PbSiC (Imm2)

This crystal was built from GeSiC (Imm2; itself made from Ge by substitution) by replacing Ge by Pb.

Method
Our DFT code relaxed the cell in r2SCAN, with our DFT code's soft PAW datasets, plane waves to 500 eV, Gaussian smearing of 0.1 eV. A copy was also relaxed with the hybrid HSE06 (our DFT code) and the machine-learned potential PET-OMat-S.

Computing times, on virtual CPUs of a shared AMD EPYC server
Method | k-points | One run
r2SCAN (our DFT code) | 10×10×10 | 84 s on 1 CPU
rMS-RPBEl (VASP) | 10×10×10 | not given
r2SCAN+D3(BJ) (VASP) | 10×10×10 | not given
HSE06 (our DFT code) | 8×8×8 | 53 s on 6 CPUs
PET-OMat-S | n/a | under 1 s on 1 CPU
One run is the wall time to compute the 6-atom cell from scratch, at fixed geometry with those k-points, plus any analysis of its bands, orbitals and charges, which differs between methods.

The formation energy's elemental references include diamond-cubic C. HSE06 tends to make a metal's bands too wide and its moments too large, so a GGA is often nearer to measurement. The density of states is a broadened average over interpolated bands, and can be 20% or more from the value at the Fermi level itself. A review of the runs doubts the highest phonon at Γ from r2SCAN (our DFT code), rMS-RPBEl (VASP), r2SCAN+D3(BJ) (VASP) and HSE06 (our DFT code), as the k-mesh, or the interpolation on it, may be too coarse.

Structure
The crystal is orthorhombic (Imm2). Its primitive cell in extended XYZ format, in Å:
6
Lattice="3.4236 0 0 0 3.8995 0 1.7118 -1.9497 8.4765" pbc="T T T"
C 1.712 1.95 2.682
C 3.424 0 5.527
Si 3.424 0 0.421
Si 3.424 1.95 1.737
Pb 1.712 0 4.05
Pb 3.424 1.95 6.775

Properties
Property | r2SCAN | HSE06 | PET-OMat-S
Formation energy (eV/atom) | 0.921 | 1.022 | 0.942
Volume per atom (Å³) | 18.86 | 18.48 | 19.23
Bulk modulus (GPa) | n/a | n/a | 80
Density of states at E_F (states/eV per atom) | 0.30 | 0.15 | n/a
Highest phonon at Γ (cm⁻¹) | 648 | 573 | 596

It has no band gap in r2SCAN. It has none in HSE06 either.

Stability
At 0 K, r2SCAN finds no imaginary vibration at the zone centre, though PET-OMat-S finds it unstable, with imaginary vibration in a supercell of 48 atoms (down to 27i cm⁻¹). In r2SCAN it is unstable against its elements.